Relaxed structures: IrSbS

Films of IrSbS with (001) faces were cut to different thicknesses. Each has the bulk's composition, and bare surfaces. The in-plane lattice was held at the bulk's, and all atoms relaxed.

IrSbS (P213), relaxed in r2SCAN+rVV10:
{"group": "P2_13", "cell": {"a": 6.052}, "sites": [["Ir", "4a", 0.0125, 0.0125, 0.0125], ["S", "4a", 0.1166, 0.8834, 0.3834], ["Sb", "4a", 0.1224, 0.6224, 0.8776]]}

The (001) surface of IrSbS (P213), 6.0 Å film, relaxed in HSE06:
12
Lattice="6.0359 0 0 0 6.0359 0 0 0 17.5073" pbc="T T F"
Sb 3.84 3.809 6.476
S 5.347 0.773 6.675
Ir 0.073 2.88 7.309
Ir 3.216 0.057 7.522
S 2.355 2.298 7.896
Sb 0.806 5.273 7.889
Sb 5.23 2.255 9.619
S 3.681 5.316 9.611
Ir 2.82 3.075 9.986
Ir 5.963 5.898 10.199
S 0.689 3.791 10.832
Sb 2.196 0.791 11.032

The (001) surface of IrSbS (P213), 6.0 Å film, relaxed in PBEsol:
12
Lattice="6.0235 0 0 0 6.0235 0 0 0 17.5073" pbc="T T F"
Sb 3.842 3.825 6.472
S 5.296 0.782 6.683
Ir 0.064 2.855 7.308
Ir 3.216 0.077 7.551
S 2.32 2.274 7.873
Sb 0.816 5.245 7.869
Sb 5.207 2.233 9.638
S 3.703 5.286 9.634
Ir 2.808 3.089 9.956
Ir 5.96 5.867 10.199
S 0.727 3.793 10.824
Sb 2.181 0.814 11.035

The (001) surface of IrSbS (P213), 6.0 Å film, relaxed in r2SCAN:
12
Lattice="6.0731 0 0 0 6.0731 0 0 0 17.5073" pbc="T T F"
Sb 3.86 3.839 6.453
S 5.357 0.789 6.666
Ir 0.05 2.9 7.309
Ir 3.229 0.049 7.521
S 2.356 2.303 7.884
Sb 0.808 5.303 7.863
Sb 5.266 2.266 9.644
S 3.717 5.34 9.623
Ir 2.844 3.086 9.986
Ir 6.023 5.936 10.198
S 0.717 3.825 10.841
Sb 2.213 0.802 11.054

The (001) surface of IrSbS (P213), 6.0 Å film, relaxed in r2SCAN+rVV10:
12
Lattice="6.0525 0 0 0 6.0525 0 0 0 17.5073" pbc="T T F"
Sb 3.847 3.825 6.453
S 5.343 0.785 6.66
Ir 0.057 2.889 7.311
Ir 3.22 0.052 7.522
S 2.35 2.295 7.888
Sb 0.806 5.286 7.868
Sb 5.246 2.259 9.639
S 3.702 5.321 9.619
Ir 2.832 3.079 9.986
Ir 5.996 5.916 10.196
S 0.71 3.811 10.848
Sb 2.205 0.798 11.054

The (001) surface of IrSbS (P213), 9.0 Å film, relaxed in HSE06:
18
Lattice="6.0359 0 0 0 6.0359 0 0 0 20.5201" pbc="T T F"
Sb 3.817 3.906 6.455
S 5.315 0.831 6.674
Ir 0.044 2.953 7.283
Ir 3.187 0.122 7.554
S 2.319 2.373 7.851
Sb 0.751 5.337 7.948
Sb 5.25 2.269 9.549
S 3.695 5.298 9.565
Ir 2.918 3.121 10.18
Ir 5.936 5.933 10.34
Sb 2.232 0.749 10.971
S 0.677 3.756 10.955
Sb 3.769 3.717 12.572
S 5.337 0.645 12.669
Ir 0.169 2.896 12.966
Ir 3.062 0.065 13.237
S 2.297 2.187 13.846
Sb 0.799 5.148 14.065

The (001) surface of IrSbS (P213), 9.0 Å film, relaxed in PBEsol:
18
Lattice="6.0235 0 0 0 6.0235 0 0 0 20.5201" pbc="T T F"
Sb 3.825 3.982 6.444
S 5.27 0.89 6.694
Ir 0.044 2.988 7.272
Ir 3.191 0.2 7.611
S 2.3 2.404 7.815
Sb 0.764 5.358 7.942
Sb 5.23 2.253 9.54
S 3.711 5.275 9.58
Ir 2.906 3.137 10.171
Ir 5.917 5.899 10.349
S 0.699 3.761 10.94
Sb 2.218 0.759 10.98
Sb 3.775 3.678 12.578
S 5.312 0.608 12.705
Ir 0.18 2.812 12.909
Ir 3.055 0.024 13.248
S 2.258 2.122 13.826
Sb 0.813 5.053 14.076

The (001) surface of IrSbS (P213), 9.0 Å film, relaxed in r2SCAN:
18
Lattice="6.0731 0 0 0 6.0731 0 0 0 20.5201" pbc="T T F"
Sb 3.845 3.933 6.425
S 5.332 0.84 6.659
Ir 0.029 2.97 7.27
Ir 3.204 0.111 7.546
S 2.327 2.369 7.808
Sb 0.758 5.361 7.92
Sb 5.288 2.281 9.551
S 3.729 5.322 9.559
Ir 2.953 3.141 10.193
Ir 5.989 5.969 10.327
Sb 2.251 0.756 10.969
S 0.693 3.787 10.961
Sb 3.795 3.749 12.6
S 5.363 0.667 12.712
Ir 0.167 2.926 12.974
Ir 3.066 0.066 13.251
S 2.295 2.196 13.861
Sb 0.808 5.177 14.095

The (001) surface of IrSbS (P213), 9.0 Å film, relaxed in r2SCAN+rVV10:
18
Lattice="6.0525 0 0 0 6.0525 0 0 0 20.5201" pbc="T T F"
Sb 3.83 3.922 6.43
S 5.317 0.838 6.657
Ir 0.033 2.962 7.273
Ir 3.195 0.117 7.553
S 2.32 2.365 7.822
Sb 0.756 5.345 7.928
Sb 5.268 2.273 9.549
S 3.716 5.305 9.562
Ir 2.937 3.131 10.19
Ir 5.963 5.947 10.33
Sb 2.242 0.753 10.971
S 0.69 3.774 10.958
Sb 3.782 3.734 12.592
S 5.346 0.661 12.698
Ir 0.168 2.91 12.967
Ir 3.059 0.064 13.247
S 2.291 2.188 13.863
Sb 0.803 5.157 14.09

The (001) surface of IrSbS (P213), 12.1 Å film, relaxed in HSE06:
24
Lattice="6.0359 0 0 0 6.0359 0 0 0 23.5328" pbc="T T F"
Sb 3.861 3.854 6.45
S 5.375 0.792 6.656
Ir 0.097 2.914 7.279
Ir 3.238 0.077 7.523
S 2.372 2.34 7.876
Sb 0.802 5.302 7.947
Sb 5.297 2.245 9.541
S 3.728 5.284 9.55
Ir 2.949 3.082 10.167
Ir 5.974 5.919 10.329
S 0.712 3.695 10.948
Sb 2.289 0.712 10.988
Sb 3.747 3.73 12.545
S 5.324 0.677 12.585
Ir 0.062 2.901 13.204
Ir 3.086 0.064 13.366
S 2.308 2.266 13.983
Sb 0.739 5.263 13.991
Sb 5.234 2.284 15.586
S 3.664 5.358 15.657
Ir 2.798 3.095 16.009
Ir 5.938 5.932 16.254
S 0.661 3.81 16.877
Sb 2.175 0.836 17.083

The (001) surface of IrSbS (P213), 12.1 Å film, relaxed in PBEsol:
24
Lattice="6.0235 0 0 0 6.0235 0 0 0 23.5328" pbc="T T F"
Sb 3.874 3.885 6.446
S 5.343 0.812 6.671
Ir 0.104 2.909 7.276
Ir 3.247 0.11 7.556
S 2.36 2.334 7.857
Sb 0.816 5.289 7.953
Sb 5.273 2.214 9.536
S 3.737 5.249 9.555
Ir 2.93 3.079 10.154
Ir 5.953 5.877 10.349
Sb 2.279 0.707 11
S 0.716 3.677 10.957
Sb 3.744 3.719 12.533
S 5.308 0.666 12.576
Ir 0.071 2.865 13.184
Ir 3.094 0.067 13.379
S 2.286 2.237 13.978
Sb 0.751 5.226 13.997
Sb 5.207 2.277 15.58
S 3.664 5.346 15.676
Ir 2.777 3.122 15.977
Ir 5.92 5.921 16.257
S 0.681 3.824 16.862
Sb 2.15 0.873 17.087

The (001) surface of IrSbS (P213), 12.1 Å film, relaxed in r2SCAN:
24
Lattice="6.0731 0 0 0 6.0731 0 0 0 23.5328" pbc="T T F"
Sb 3.886 3.881 6.411
S 5.393 0.804 6.63
Ir 0.082 2.934 7.257
Ir 3.255 0.065 7.5
S 2.38 2.342 7.835
Sb 0.806 5.33 7.913
Sb 5.332 2.261 9.534
S 3.757 5.314 9.531
Ir 2.978 3.098 10.164
Ir 6.022 5.963 10.31
S 0.722 3.725 10.946
Sb 2.305 0.72 10.984
Sb 3.769 3.757 12.549
S 5.352 0.689 12.587
Ir 0.051 2.927 13.223
Ir 3.095 0.061 13.369
S 2.316 2.277 14.002
Sb 0.741 5.298 13.999
Sb 5.267 2.294 15.62
S 3.693 5.378 15.698
Ir 2.819 3.102 16.033
Ir 5.991 5.971 16.275
S 0.68 3.841 16.903
Sb 2.187 0.844 17.122

The (001) surface of IrSbS (P213), 12.1 Å film, relaxed in r2SCAN+rVV10:
24
Lattice="6.0525 0 0 0 6.0525 0 0 0 23.5328" pbc="T T F"
Sb 3.872 3.868 6.421
S 5.379 0.799 6.633
Ir 0.087 2.924 7.266
Ir 3.246 0.069 7.511
S 2.373 2.334 7.85
Sb 0.805 5.312 7.926
Sb 5.313 2.253 9.537
S 3.744 5.295 9.538
Ir 2.964 3.089 10.166
Ir 5.998 5.94 10.318
Sb 2.295 0.718 10.988
S 0.719 3.712 10.95
Sb 3.757 3.745 12.545
S 5.333 0.685 12.583
Ir 0.055 2.914 13.215
Ir 3.088 0.063 13.367
S 2.308 2.269 13.995
Sb 0.739 5.279 13.996
Sb 5.247 2.286 15.607
S 3.679 5.361 15.682
Ir 2.807 3.095 16.022
Ir 5.966 5.95 16.267
S 0.673 3.825 16.9
Sb 2.181 0.842 17.112

The (001) surface of IrSbS (P213), 15.1 Å film, relaxed in HSE06:
30
Lattice="6.0359 0 0 0 6.0359 0 0 0 26.5456" pbc="T T F"
Sb 3.83 3.879 6.448
S 5.343 0.816 6.653
Ir 0.067 2.938 7.277
Ir 3.207 0.102 7.522
S 2.341 2.364 7.875
Sb 0.771 5.326 7.942
Sb 5.266 2.269 9.538
S 3.696 5.309 9.548
Ir 2.92 3.107 10.166
Ir 5.944 5.943 10.323
S 0.683 3.723 10.949
Sb 2.256 0.737 10.991
Sb 3.723 3.755 12.539
S 5.305 0.698 12.58
Ir 0.052 2.938 13.187
Ir 3.07 0.08 13.359
S 2.287 2.32 13.966
Sb 0.705 5.299 14.007
Sb 5.274 2.281 15.555
S 3.7 5.331 15.597
Ir 2.926 3.111 16.223
Ir 5.938 5.947 16.38
Sb 2.248 0.749 17.008
S 0.678 3.745 16.998
Sb 3.789 3.728 18.603
S 5.359 0.654 18.67
Ir 0.189 2.916 19.024
Ir 3.085 0.08 19.269
S 2.325 2.202 19.893
Sb 0.812 5.175 20.098

The (001) surface of IrSbS (P213), 15.1 Å film, relaxed in PBEsol:
30
Lattice="6.0235 0 0 0 6.0235 0 0 0 26.5456" pbc="T T F"
Sb 3.841 3.926 6.448
S 5.31 0.854 6.669
Ir 0.071 2.951 7.277
Ir 3.215 0.151 7.556
S 2.327 2.375 7.864
Sb 0.784 5.331 7.949
Sb 5.239 2.255 9.535
S 3.702 5.292 9.557
Ir 2.898 3.121 10.16
Ir 5.921 5.917 10.339
Sb 2.242 0.749 11.008
S 0.687 3.723 10.957
Sb 3.722 3.759 12.532
S 5.288 0.701 12.572
Ir 0.062 2.917 13.166
Ir 3.074 0.095 13.379
S 2.276 2.31 13.973
Sb 0.711 5.276 14.014
Sb 5.254 2.263 15.537
S 3.699 5.312 15.589
Ir 2.909 3.118 16.206
Ir 5.909 5.914 16.386
Sb 2.227 0.757 17.011
S 0.691 3.743 16.988
Sb 3.796 3.705 18.597
S 5.339 0.637 18.682
Ir 0.203 2.861 18.989
Ir 3.083 0.061 19.269
S 2.298 2.158 19.877
Sb 0.83 5.109 20.097

The (001) surface of IrSbS (P213), 15.1 Å film, relaxed in r2SCAN:
30
Lattice="6.0731 0 0 0 6.0731 0 0 0 26.5456" pbc="T T F"
Sb 3.856 3.903 6.4
S 5.363 0.826 6.617
Ir 0.052 2.956 7.247
Ir 3.225 0.087 7.489
S 2.35 2.363 7.827
Sb 0.777 5.352 7.899
Sb 5.301 2.281 9.521
S 3.726 5.335 9.52
Ir 2.948 3.12 10.154
Ir 5.994 5.983 10.294
S 0.693 3.75 10.937
Sb 2.272 0.741 10.977
Sb 3.747 3.778 12.535
S 5.336 0.705 12.572
Ir 0.044 2.964 13.194
Ir 3.081 0.072 13.352
S 2.299 2.331 13.973
Sb 0.71 5.332 14.011
Sb 5.309 2.295 15.569
S 3.73 5.36 15.608
Ir 2.957 3.126 16.252
Ir 5.985 5.99 16.392
Sb 2.265 0.756 17.024
S 0.689 3.774 17.025
Sb 3.813 3.758 18.647
S 5.387 0.673 18.719
Ir 0.188 2.95 19.057
Ir 3.088 0.081 19.299
S 2.326 2.211 19.928
Sb 0.82 5.207 20.146

The (001) surface of IrSbS (P213), 15.1 Å film, relaxed in r2SCAN+rVV10:
30
Lattice="6.0525 0 0 0 6.0525 0 0 0 26.5456" pbc="T T F"
Sb 3.842 3.891 6.415
S 5.349 0.822 6.625
Ir 0.056 2.946 7.26
Ir 3.215 0.091 7.505
S 2.343 2.357 7.847
Sb 0.775 5.335 7.917
Sb 5.282 2.274 9.529
S 3.712 5.318 9.533
Ir 2.934 3.112 10.162
Ir 5.968 5.962 10.306
S 0.691 3.737 10.945
Sb 2.263 0.741 10.986
Sb 3.734 3.767 12.536
S 5.317 0.703 12.572
Ir 0.047 2.951 13.19
Ir 3.073 0.075 13.356
S 2.291 2.323 13.973
Sb 0.708 5.312 14.01
Sb 5.289 2.286 15.559
S 3.717 5.341 15.6
Ir 2.942 3.117 16.24
Ir 5.961 5.966 16.384
Sb 2.255 0.753 17.017
S 0.686 3.761 17.013
Sb 3.801 3.744 18.629
S 5.369 0.669 18.698
Ir 0.189 2.935 19.04
Ir 3.083 0.08 19.286
S 2.322 2.204 19.921
Sb 0.815 5.188 20.131
